Crystal record: TiVC (Cm)

This crystal was derived from TiMoC (Cm; itself made from Ta2N by substitution) by replacing Mo by V.

Our DFT code relaxed the cell in r2SCAN, with our DFT code's soft PAW datasets, plane waves to 500 eV, Gaussian smearing of 0.1 eV. A copy was also relaxed with PBEsol (our DFT code).

Computing times, on virtual CPUs of a shared AMD EPYC server
Method | k-points | One run
r2SCAN (our DFT code) | 7×7×7 | 93 s on 1 CPU
PBEsol (our DFT code) | 7×7×7 | 57 s on 1 CPU
OFR2 (VASP) | 7×7×7 | not given
LAK (VASP) | 7×7×7 | not given
HSE06 (our DFT code) | 7×7×7 | 74 s on 6 CPUs
One run is the wall time to compute the 9-atom cell from scratch, at fixed geometry with those k-points, plus any analysis of its bands, orbitals and charges, which differs between methods.

The formation energy's elemental references include diamond-cubic C. The resistivity is only the part that phonons cause in a perfect, ordered crystal, by the Boltzmann equation with harmonic phonons and no thermal expansion. In tests, half of 74 compounds measured 1.1 to 2 times r2SCAN's value, or 1.2 to 2.1 times PBEsol's, in part from their defects. A quarter measured more, carbides often several times as much, and a few about a third less than was computed. With a mean free path under about 3 nm a real metal's resistivity begins to saturate. That is left out, and may be why PBEsol puts titanium's and vanadium's about 25% high. Vanadium's is 60% high in r2SCAN, which makes its coupling too strong. The mean over directions is the inverse of the mean conductivity, and is near a polycrystal's value.

The crystal is monoclinic (Cm). Its primitive cell in extended XYZ format, in Å:
9
Lattice="2.5414 -4.4461 0.0077 2.5414 4.4461 0.0077 0.014 0 4.7193" pbc="T T T"
C 2.511 -1.472 2.393
C 2.511 1.472 2.393
C 0.175 0 4.69
Ti 4.225 1.484 1.157
Ti 4.225 -1.484 1.157
Ti 3.384 0 3.608
V 1.721 0 1.273
V 3.366 2.919 3.501
V 3.366 -2.919 3.501

Property | Method and value
Formation energy (eV/atom) | r2SCAN gives −0.635, PBEsol gives −0.578
Volume per atom (Å³) | r2SCAN gives 11.85, PBEsol gives 11.61
Resistivity from phonons at 300 K (mean over directions), in μΩ cm | PBEsol gives 117.6
Bulk modulus (GPa) | PBEsol gives 222

It has no band gap in r2SCAN, and the states at the Fermi level are mainly V d and Ti d. It has none in HSE06 either.

At 0 K, r2SCAN finds no imaginary vibration in a supercell of 108 atoms.